Relaxed structures: RhSn2

In RhSn2, every Sn atom was replaced by Si, Ge, In or Pb. Each began in the structure of RhSn2, and the atoms and the lattice relaxed within its symmetry.

RhSn2 (Fm-3m), relaxed in WC (GPAW):
{"group": "Fm-3m", "cell": {"a": 6.333}, "sites": [["Rh", "4a", 0, 0, 0], ["Sn", "8c", 0.25, 0.25, 0.25]]}

RhSn2 (Fm-3m), relaxed in OFR2 (VASP):
{"group": "Fm-3m", "cell": {"a": 6.324}, "sites": [["Rh", "4a", 0, 0, 0], ["Sn", "8c", 0.25, 0.25, 0.25]]}

RhSn2 (Fm-3m), relaxed in SCAN (GPAW):
{"group": "Fm-3m", "cell": {"a": 6.321}, "sites": [["Rh", "4a", 0, 0, 0], ["Sn", "8c", 0.25, 0.25, 0.25]]}

RhSi2 (Fm-3m), relaxed in WC (GPAW):
{"group": "Fm-3m", "cell": {"a": 5.66}, "sites": [["Rh", "4a", 0, 0, 0], ["Si", "8c", 0.25, 0.25, 0.25]]}

RhSi2 (Fm-3m), relaxed in OFR2 (VASP):
{"group": "Fm-3m", "cell": {"a": 5.64}, "sites": [["Rh", "4a", 0, 0, 0], ["Si", "8c", 0.25, 0.25, 0.25]]}

RhSi2 (Fm-3m), relaxed in SCAN (GPAW):
{"group": "Fm-3m", "cell": {"a": 5.638}, "sites": [["Rh", "4a", 0, 0, 0], ["Si", "8c", 0.25, 0.25, 0.25]]}

RhGe2 (Fm-3m), relaxed in WC (GPAW):
{"group": "Fm-3m", "cell": {"a": 5.887}, "sites": [["Ge", "8c", 0.25, 0.25, 0.25], ["Rh", "4a", 0, 0, 0]]}

RhGe2 (Fm-3m), relaxed in OFR2 (VASP):
{"group": "Fm-3m", "cell": {"a": 5.87}, "sites": [["Ge", "8c", 0.25, 0.25, 0.25], ["Rh", "4a", 0, 0, 0]]}

RhGe2 (Fm-3m), relaxed in SCAN (GPAW):
{"group": "Fm-3m", "cell": {"a": 5.85}, "sites": [["Ge", "8c", 0.25, 0.25, 0.25], ["Rh", "4a", 0, 0, 0]]}

RhIn2 (Fm-3m), relaxed in WC (GPAW):
{"group": "Fm-3m", "cell": {"a": 6.294}, "sites": [["In", "8c", 0.25, 0.25, 0.25], ["Rh", "4a", 0, 0, 0]]}

RhIn2 (Fm-3m), relaxed in SCAN (GPAW):
{"group": "Fm-3m", "cell": {"a": 6.295}, "sites": [["In", "8c", 0.25, 0.25, 0.25], ["Rh", "4a", 0, 0, 0]]}

RhPb2 (Fm-3m), relaxed in WC (GPAW):
{"group": "Fm-3m", "cell": {"a": 6.582}, "sites": [["Pb", "8c", 0.25, 0.25, 0.25], ["Rh", "4a", 0, 0, 0]]}

RhPb2 (Fm-3m), relaxed in OFR2 (VASP):
{"group": "Fm-3m", "cell": {"a": 6.572}, "sites": [["Pb", "8c", 0.25, 0.25, 0.25], ["Rh", "4a", 0, 0, 0]]}

RhPb2 (Fm-3m), relaxed in SCAN (GPAW):
{"group": "Fm-3m", "cell": {"a": 6.59}, "sites": [["Pb", "8c", 0.25, 0.25, 0.25], ["Rh", "4a", 0, 0, 0]]}

RhPb2 (Fm-3m), relaxed in HSE06 (our DFT code):
{"group": "Fm-3m", "cell": {"a": 6.579}, "sites": [["Pb", "8c", 0.25, 0.25, 0.25], ["Rh", "4a", 0, 0, 0]]}

RhGe2 (Fm-3m), held on the lattice of RhSn2, relaxed in r2SCAN (our DFT code):
{"group": "Fm-3m", "cell": {"a": 6.346}, "sites": [["Ge", "8c", 0.25, 0.25, 0.25], ["Rh", "4a", 0, 0, 0]]}

RhGe2 (Fm-3m), held on the lattice of RhSn2, relaxed in PBEsol (our DFT code):
{"group": "Fm-3m", "cell": {"a": 6.319}, "sites": [["Ge", "8c", 0.25, 0.25, 0.25], ["Rh", "4a", 0, 0, 0]]}

RhGe2 (Fm-3m), held on the lattice of RhSn2, relaxed in WC (GPAW):
{"group": "Fm-3m", "cell": {"a": 6.333}, "sites": [["Ge", "8c", 0.25, 0.25, 0.25], ["Rh", "4a", 0, 0, 0]]}

RhGe2 (Fm-3m), held on the lattice of RhSn2, relaxed in OFR2 (VASP):
{"group": "Fm-3m", "cell": {"a": 6.324}, "sites": [["Ge", "8c", 0.25, 0.25, 0.25], ["Rh", "4a", 0, 0, 0]]}

RhGe2 (Fm-3m), held on the lattice of RhSn2, relaxed in SCAN (GPAW):
{"group": "Fm-3m", "cell": {"a": 6.321}, "sites": [["Ge", "8c", 0.25, 0.25, 0.25], ["Rh", "4a", 0, 0, 0]]}

RhGe2 (Fm-3m), held on the lattice of RhSn2, relaxed in HSE06 (our DFT code):
{"group": "Fm-3m", "cell": {"a": 6.318}, "sites": [["Ge", "8c", 0.25, 0.25, 0.25], ["Rh", "4a", 0, 0, 0]]}
